Relaxed structures: Tl6WO12

In Tl6WO12, every Tl atom was replaced by Sc, Y, In or Lu. Each began in the structure of Tl6WO12, and the atoms and the lattice relaxed within its symmetry.

In6WO12 (R-3), relaxed in r2SCAN (VASP):
{"group": "R-3", "cell": {"a": 9.536, "c": 8.973}, "sites": [["In", "18f", 0.0331, 0.2492, 0.6443], ["O", "18f", 0.0169, 0.177, 0.8813], ["O", "18f", 0.0192, 0.2186, 0.3945], ["W", "3a", 0, 0, 0]]}

Lu6WO12 (R-3), relaxed in r2SCAN (VASP):
{"group": "R-3", "cell": {"a": 9.63, "c": 9.141}, "sites": [["Lu", "18f", 0.04, 0.2537, 0.6424], ["O", "18f", 0.0305, 0.2212, 0.3982], ["O", "18f", 0.0345, 0.184, 0.8853], ["W", "3a", 0, 0, 0]]}

Lu6WO12 (R-3), relaxed in PBEsol (VASP):
{"group": "R-3", "cell": {"a": 9.58, "c": 9.105}, "sites": [["Lu", "18f", 0.0398, 0.2543, 0.6418], ["O", "18f", 0.0307, 0.2208, 0.3982], ["O", "18f", 0.0345, 0.1847, 0.8847], ["W", "3a", 0, 0, 0]]}

In6WO12 (R-3), held on the lattice of Tl6WO12, relaxed in r2SCAN (VASP):
{"group": "R-3", "cell": {"a": 9.784, "c": 9.417}, "sites": [["In", "18f", 0.0309, 0.2474, 0.6441], ["O", "18f", 0.0055, 0.1691, 0.8837], ["O", "18f", 0.0174, 0.2186, 0.395], ["W", "3a", 0, 0, 0]]}

In6WO12 (R-3), held on the lattice of Tl6WO12, relaxed in PBEsol (VASP):
{"group": "R-3", "cell": {"a": 9.775, "c": 9.38}, "sites": [["In", "18f", 0.031, 0.2477, 0.6439], ["O", "18f", 0.0051, 0.1688, 0.8832], ["O", "18f", 0.0177, 0.2189, 0.3956], ["W", "3a", 0, 0, 0]]}
